Crystal record: Au5Cu3Sn8 (P2/m)

The starting structure is that of AuSn (P6_3/mmc), with 3/8 of the Au replaced by Cu in one ordered arrangement.

We optimised the atoms and lattice with plane-wave PBEsol in VASP, keeping the symmetry. For comparison we relaxed it with the machine-learned potential PET-MAD-S 1.6.

Computing times, on virtual CPUs of a shared server
Method | k-points | One run
PBEsol (VASP) | 4×7×3 | 3.6 min on 8 CPUs
SCAN (VASP) | 4×7×3 | 13 min on 16 CPUs
PET-MAD-S 1.6 | n/a | under 1 s on 1 CPU
One run is the wall time to compute the 16-atom cell from scratch, at fixed geometry with those k-points, plus any analysis of its bands, orbitals and charges, which differs between methods.

The density of states is a broadened average over interpolated bands, and can be 20% or more from the value at the Fermi level itself. The k-mesh alone can make changes of about 3% in the density of states, so its trend here is hardly resolved.

{"space_group": "P2/m (No. 10)", "abc_angstrom": [7.46, 4.214, 10.631], "angles": [90, 90.25, 90], "sites": [["Cu", "1c", 0, 0, 0.5], ["Cu", "1e", 0.5, 0.5, 0], ["Cu", "1h", 0.5, 0.5, 0.5], ["Sn", "2n", 0.1717, 0.5, 0.6111], ["Sn", "2m", 0.662, 0, 0.1171], ["Sn", "2n", 0.1763, 0.5, 0.1271], ["Sn", "2m", 0.3323, 0, 0.3859], ["Au", "2m", 0.0049, 0, 0.7406], ["Au", "1a", 0, 0, 0], ["Au", "2n", 0.5058, 0.5, 0.2517]]}

At 0 K, PET-MAD-S 1.6 finds no imaginary vibration in a supercell of 32 atoms.

Formation energy (eV/atom): PBEsol gives −0.165, PET-MAD-S 1.6 gives −0.078
Volume per atom (Å³): PBEsol gives 20.89, PET-MAD-S 1.6 gives 21.31
Bulk modulus (GPa): PET-MAD-S 1.6 gives 81
Density of states within 0.4 eV of E_F (states/eV per atom): PBEsol gives 0.35

It has no band gap in PBEsol. Local-orbital vdW-DF2 in the program SIESTA disagrees on the volume per atom, giving 26.14 Å³.